Relaxed structures: ZnNbVO6

A uniaxial stress strained ZnNbVO6 along [100]. Positive strain is tensile. Indices refer to the conventional cell of the ordered crystal (Cm). The atoms and the rest of the lattice relaxed, so that the only stress is the imposed one.

ZnNbVO6 (Cm), -2% uniaxial strain along [100], relaxed in HSE06 (VASP):
{"group": "Cm", "cell": {"a": 9.35, "b": 3.665, "c": 6.585, "beta": 111.58}, "sites": [["Nb", "2a", 0.1865, 0, 0.6463], ["O", "2a", 0.0203, 0, 0.7251], ["O", "2a", 0.1717, 0.5, 0.1135], ["O", "2a", 0.195, 0.5, 0.556], ["O", "2a", 0.3068, 0, 0.421], ["O", "2a", 0.3498, 0, 0.9012], ["O", "2a", 0.4767, 0.5, 0.2942], ["V", "2a", 0.3117, 0.5, 0.3468], ["Zn", "2a", 0.4815, 0.5, 0.996]]}

ZnNbVO6 (Cm), -2% uniaxial strain along [100], relaxed in PBEsol (VASP):
{"group": "Cm", "cell": {"a": 9.325, "b": 3.655, "c": 6.535, "beta": 112.45}, "sites": [["Nb", "2a", 0.1851, 0, 0.6462], ["O", "2a", 0.0146, 0, 0.7207], ["O", "2a", 0.1673, 0.5, 0.108], ["O", "2a", 0.1923, 0.5, 0.553], ["O", "2a", 0.3084, 0, 0.4222], ["O", "2a", 0.3518, 0, 0.9073], ["O", "2a", 0.4795, 0.5, 0.2938], ["V", "2a", 0.3133, 0.5, 0.349], ["Zn", "2a", 0.4878, 0.5, 0.9997]]}

ZnNbVO6 (Cm), -2% uniaxial strain along [100], relaxed in r2SCAN (VASP):
{"group": "Cm", "cell": {"a": 9.337, "b": 3.661, "c": 6.561, "beta": 112.23}, "sites": [["Nb", "2a", 0.1857, 0, 0.6479], ["O", "2a", 0.0154, 0, 0.7216], ["O", "2a", 0.1667, 0.5, 0.1079], ["O", "2a", 0.1933, 0.5, 0.5541], ["O", "2a", 0.3081, 0, 0.4207], ["O", "2a", 0.3511, 0, 0.9071], ["O", "2a", 0.4784, 0.5, 0.293], ["V", "2a", 0.3124, 0.5, 0.3472], ["Zn", "2a", 0.4887, 0.5, 0.0004]]}

ZnNbVO6 (Cm), -1% uniaxial strain along [100], relaxed in HSE06 (VASP):
{"group": "Cm", "cell": {"a": 9.446, "b": 3.659, "c": 6.568, "beta": 111.97}, "sites": [["Nb", "2a", 0.1853, 0, 0.6455], ["O", "2a", 0.0217, 0, 0.7261], ["O", "2a", 0.1726, 0.5, 0.1134], ["O", "2a", 0.1951, 0.5, 0.5554], ["O", "2a", 0.3071, 0, 0.4222], ["O", "2a", 0.3496, 0, 0.9005], ["O", "2a", 0.4759, 0.5, 0.2944], ["V", "2a", 0.3124, 0.5, 0.3475], ["Zn", "2a", 0.4803, 0.5, 0.9951]]}

ZnNbVO6 (Cm), -1% uniaxial strain along [100], relaxed in PBEsol (VASP):
{"group": "Cm", "cell": {"a": 9.42, "b": 3.648, "c": 6.523, "beta": 112.89}, "sites": [["Nb", "2a", 0.184, 0, 0.6455], ["O", "2a", 0.016, 0, 0.7216], ["O", "2a", 0.1676, 0.5, 0.1079], ["O", "2a", 0.1927, 0.5, 0.5524], ["O", "2a", 0.3085, 0, 0.4234], ["O", "2a", 0.3518, 0, 0.9067], ["O", "2a", 0.4783, 0.5, 0.2937], ["V", "2a", 0.3139, 0.5, 0.3497], ["Zn", "2a", 0.4871, 0.5, 0.9991]]}

ZnNbVO6 (Cm), -1% uniaxial strain along [100], relaxed in r2SCAN (VASP):
{"group": "Cm", "cell": {"a": 9.433, "b": 3.655, "c": 6.548, "beta": 112.68}, "sites": [["Nb", "2a", 0.1846, 0, 0.6473], ["O", "2a", 0.0167, 0, 0.7222], ["O", "2a", 0.167, 0.5, 0.1078], ["O", "2a", 0.1937, 0.5, 0.5536], ["O", "2a", 0.3082, 0, 0.4219], ["O", "2a", 0.3511, 0, 0.9066], ["O", "2a", 0.4773, 0.5, 0.2929], ["V", "2a", 0.3131, 0.5, 0.3479], ["Zn", "2a", 0.4883, 0.5, 0.9999]]}

ZnNbVO6 (Cm), +1% uniaxial strain along [100], relaxed in HSE06 (VASP):
{"group": "Cm", "cell": {"a": 9.637, "b": 3.646, "c": 6.54, "beta": 112.59}, "sites": [["Nb", "2a", 0.1831, 0, 0.6443], ["O", "2a", 0.0247, 0, 0.7292], ["O", "2a", 0.1749, 0.5, 0.1131], ["O", "2a", 0.1949, 0.5, 0.5538], ["O", "2a", 0.3078, 0, 0.4248], ["O", "2a", 0.349, 0, 0.8989], ["O", "2a", 0.4743, 0.5, 0.2946], ["V", "2a", 0.3138, 0.5, 0.3484], ["Zn", "2a", 0.4775, 0.5, 0.9931]]}

ZnNbVO6 (Cm), +1% uniaxial strain along [100], relaxed in PBEsol (VASP):
{"group": "Cm", "cell": {"a": 9.611, "b": 3.634, "c": 6.503, "beta": 113.66}, "sites": [["Nb", "2a", 0.182, 0, 0.6445], ["O", "2a", 0.0191, 0, 0.7239], ["O", "2a", 0.1686, 0.5, 0.1077], ["O", "2a", 0.193, 0.5, 0.5508], ["O", "2a", 0.309, 0, 0.4261], ["O", "2a", 0.3518, 0, 0.9053], ["O", "2a", 0.4761, 0.5, 0.2933], ["V", "2a", 0.3151, 0.5, 0.3506], ["Zn", "2a", 0.4855, 0.5, 0.9978]]}

ZnNbVO6 (Cm), +1% uniaxial strain along [100], relaxed in r2SCAN (VASP):
{"group": "Cm", "cell": {"a": 9.624, "b": 3.64, "c": 6.528, "beta": 113.43}, "sites": [["Nb", "2a", 0.1826, 0, 0.6462], ["O", "2a", 0.0197, 0, 0.7246], ["O", "2a", 0.1682, 0.5, 0.1076], ["O", "2a", 0.1939, 0.5, 0.5521], ["O", "2a", 0.3089, 0, 0.4244], ["O", "2a", 0.3511, 0, 0.9051], ["O", "2a", 0.4752, 0.5, 0.2927], ["V", "2a", 0.3143, 0.5, 0.3488], ["Zn", "2a", 0.4862, 0.5, 0.9986]]}

ZnNbVO6 (Cm), +2% uniaxial strain along [100], relaxed in HSE06 (VASP):
{"group": "Cm", "cell": {"a": 9.733, "b": 3.639, "c": 6.527, "beta": 112.8}, "sites": [["Nb", "2a", 0.182, 0, 0.6438], ["O", "2a", 0.0264, 0, 0.7311], ["O", "2a", 0.1764, 0.5, 0.1129], ["O", "2a", 0.1946, 0.5, 0.5528], ["O", "2a", 0.3083, 0, 0.4262], ["O", "2a", 0.3485, 0, 0.898], ["O", "2a", 0.4737, 0.5, 0.2947], ["V", "2a", 0.3144, 0.5, 0.3487], ["Zn", "2a", 0.4757, 0.5, 0.9918]]}

ZnNbVO6 (Cm), +2% uniaxial strain along [100], relaxed in PBEsol (VASP):
{"group": "Cm", "cell": {"a": 9.706, "b": 3.625, "c": 6.494, "beta": 114.0}, "sites": [["Nb", "2a", 0.1811, 0, 0.644], ["O", "2a", 0.0207, 0, 0.7253], ["O", "2a", 0.1692, 0.5, 0.1076], ["O", "2a", 0.1928, 0.5, 0.5498], ["O", "2a", 0.3094, 0, 0.4276], ["O", "2a", 0.3517, 0, 0.9046], ["O", "2a", 0.475, 0.5, 0.2932], ["V", "2a", 0.3156, 0.5, 0.3509], ["Zn", "2a", 0.4845, 0.5, 0.997]]}

ZnNbVO6 (Cm), +2% uniaxial strain along [100], relaxed in r2SCAN (VASP):
{"group": "Cm", "cell": {"a": 9.719, "b": 3.631, "c": 6.521, "beta": 113.81}, "sites": [["Nb", "2a", 0.1817, 0, 0.6458], ["O", "2a", 0.0211, 0, 0.7256], ["O", "2a", 0.1685, 0.5, 0.1076], ["O", "2a", 0.1936, 0.5, 0.551], ["O", "2a", 0.3092, 0, 0.4258], ["O", "2a", 0.351, 0, 0.9044], ["O", "2a", 0.474, 0.5, 0.2922], ["V", "2a", 0.3149, 0.5, 0.3492], ["Zn", "2a", 0.486, 0.5, 0.9983]]}

ZnNbVO6 (Cm), +2% uniaxial strain along [100], other dimensions held, relaxed in HSE06 (VASP):
{"group": "Cm", "cell": {"a": 9.733, "b": 3.653, "c": 6.572, "beta": 112.73}, "sites": [["Nb", "2a", 0.1829, 0, 0.6438], ["O", "2a", 0.0282, 0, 0.7324], ["O", "2a", 0.1754, 0.5, 0.1147], ["O", "2a", 0.1952, 0.5, 0.5539], ["O", "2a", 0.3075, 0, 0.4254], ["O", "2a", 0.3491, 0, 0.8963], ["O", "2a", 0.4722, 0.5, 0.2935], ["V", "2a", 0.3136, 0.5, 0.3484], ["Zn", "2a", 0.476, 0.5, 0.9916]]}

ZnNbVO6 (Cm), +2% uniaxial strain along [100], other dimensions held, relaxed in PBEsol (VASP):
{"group": "Cm", "cell": {"a": 9.707, "b": 3.641, "c": 6.532, "beta": 113.7}, "sites": [["Nb", "2a", 0.1816, 0, 0.6435], ["O", "2a", 0.0223, 0, 0.7271], ["O", "2a", 0.1695, 0.5, 0.1099], ["O", "2a", 0.1934, 0.5, 0.5509], ["O", "2a", 0.3091, 0, 0.4269], ["O", "2a", 0.3514, 0, 0.902], ["O", "2a", 0.4744, 0.5, 0.2927], ["V", "2a", 0.315, 0.5, 0.3507], ["Zn", "2a", 0.4833, 0.5, 0.9963]]}

ZnNbVO6 (Cm), +2% uniaxial strain along [100], other dimensions held, relaxed in r2SCAN (VASP):
{"group": "Cm", "cell": {"a": 9.72, "b": 3.648, "c": 6.557, "beta": 113.48}, "sites": [["Nb", "2a", 0.1824, 0, 0.6456], ["O", "2a", 0.0227, 0, 0.7273], ["O", "2a", 0.1686, 0.5, 0.1097], ["O", "2a", 0.1943, 0.5, 0.5522], ["O", "2a", 0.3087, 0, 0.425], ["O", "2a", 0.3508, 0, 0.9022], ["O", "2a", 0.4732, 0.5, 0.2916], ["V", "2a", 0.3141, 0.5, 0.3488], ["Zn", "2a", 0.4852, 0.5, 0.9976]]}
